Cubic Ca3Mn4Si4 from first principles

The starting structure is that of Ca3Ir4Si4 (I-43m), with Ir replaced by Mn.

VASP relaxed the atoms and the lattice in PBE, with PBE PAW potentials (Si, Ca_pv, Mn_pv), a 520 eV cutoff, Gaussian smearing of 0.1 eV and 5×5×5 k-points along the computed cell's own vectors. The spins are collinear and spin–orbit coupling is left out, so no moment has an orbital part. An atom's moment is the part within a sphere round it, so the atoms' moments needn't add up to the cell's. In a test, such moments on V to Ni lay typically 0.2 to 0.4 μB from measured ordered moments. In a test, a search of spin orders like the one below ended with antiparallel spins for three in four known antiferromagnets, and with parallel ones for seven in eight ferromagnets.

Computing times, on virtual CPUs of a shared server
Method | k-points | Work | Runs | Total CPU time
PBE (VASP) | 5×5×5 | 1 cell of 11 atoms, relaxed | 6 | 2.3 h
A total includes any relaxation, mostly from another method's geometry, and further runs for band edges, spin states, other properties or references, whose cells and meshes can differ.

The PBE formation energy is against the pure elements, each relaxed by the same method, and has no fitted corrections. In a test on known compounds, such values lay typically 0.05 eV per atom from measured enthalpies, and over 0.18 in one case of ten. It doesn't show whether the crystal is stable against other compounds.

Net spin moment of the 11-atom cell: PBE gives 7.44 μB
Formation energy: PBE gives −0.342 eV/atom
Volume: PBE gives 18.10 Å³ per atom

In PBE the state given has parallel spins, and no gap or one of under 0.1 eV. Its spins started with sizes of 4 μB on Mn. The crystal was first relaxed from a start with parallel spins, and two other patterns of signs were then tried at that geometry. The first state is the one given. The nearest other had antiparallel spins that cancel, and lay 21 meV per atom of Mn above it. An order that wasn't tried may lie lower. The relaxation kept the symmetry of the atoms and their starting spins. Any distortions of under 0.02 Å were then averaged out.

The crystal is cubic (I-43m). Its 11-atom cell in fractional coordinates:
a, b, c = 6.371, 6.371, 6.371 Å; α, β, γ = 109.47°, 109.47°, 109.47°
Si 0 0.3864 0
Si 0.6136 0.6136 0.6136
Si 0 0 0.3864
Si 0.3864 0 0
Ca 0.5 0 0.5
Ca 0.5 0.5 0
Ca 0 0.5 0.5
Mn 0 0.7588 0
Mn 0 0 0.7588
Mn 0.2412 0.2412 0.2412
Mn 0.7588 0 0

Spin moments in μB, in the same order of atoms:
PBE: −0.08 −0.08 −0.08 −0.08 0.02 0.02 0.02 1.86 1.86 1.86 1.86